Relaxed structures: ZrN

A uniaxial stress strained ZrN along [0001]. Positive strain is tensile. The atoms and the rest of the lattice relaxed, so that the only stress is the imposed one.

ZrN (P63/mmc), -0.5% uniaxial strain along [0001], relaxed in r2SCAN (VASP):
{"group": "P6_3/mmc", "cell": {"a": 3.19, "c": 5.461}, "sites": [["N", "2a", 0, 0, 0], ["Zr", "2c", "1/3", "2/3", 0.25]]}

ZrN (P63/mmc), -0.5% uniaxial strain along [0001], relaxed in AM05 (VASP):
{"group": "P6_3/mmc", "cell": {"a": 3.166, "c": 5.403}, "sites": [["N", "2a", 0, 0, 0], ["Zr", "2c", "1/3", "2/3", 0.25]]}

ZrN (P63/mmc), +0.5% uniaxial strain along [0001], relaxed in r2SCAN (VASP):
{"group": "P6_3/mmc", "cell": {"a": 3.184, "c": 5.516}, "sites": [["N", "2a", 0, 0, 0], ["Zr", "2c", "1/3", "2/3", 0.25]]}

ZrN (P63/mmc), +0.5% uniaxial strain along [0001], relaxed in AM05 (VASP):
{"group": "P6_3/mmc", "cell": {"a": 3.16, "c": 5.457}, "sites": [["N", "2a", 0, 0, 0], ["Zr", "2c", "1/3", "2/3", 0.25]]}

ZrN (P63/mmc), +1% uniaxial strain along [0001], relaxed in r2SCAN (VASP):
{"group": "P6_3/mmc", "cell": {"a": 3.181, "c": 5.543}, "sites": [["N", "2a", 0, 0, 0], ["Zr", "2c", "1/3", "2/3", 0.25]]}

ZrN (P63/mmc), +1% uniaxial strain along [0001], relaxed in AM05 (VASP):
{"group": "P6_3/mmc", "cell": {"a": 3.157, "c": 5.484}, "sites": [["N", "2a", 0, 0, 0], ["Zr", "2c", "1/3", "2/3", 0.25]]}

ZrN (P63/mmc), +1% uniaxial strain along [0001], other dimensions held, relaxed in r2SCAN (VASP):
{"group": "P6_3/mmc", "cell": {"a": 3.187, "c": 5.543}, "sites": [["N", "2a", 0, 0, 0], ["Zr", "2c", "1/3", "2/3", 0.25]]}

ZrN (P63/mmc), +1% uniaxial strain along [0001], other dimensions held, relaxed in AM05 (VASP):
{"group": "P6_3/mmc", "cell": {"a": 3.164, "c": 5.484}, "sites": [["N", "2a", 0, 0, 0], ["Zr", "2c", "1/3", "2/3", 0.25]]}
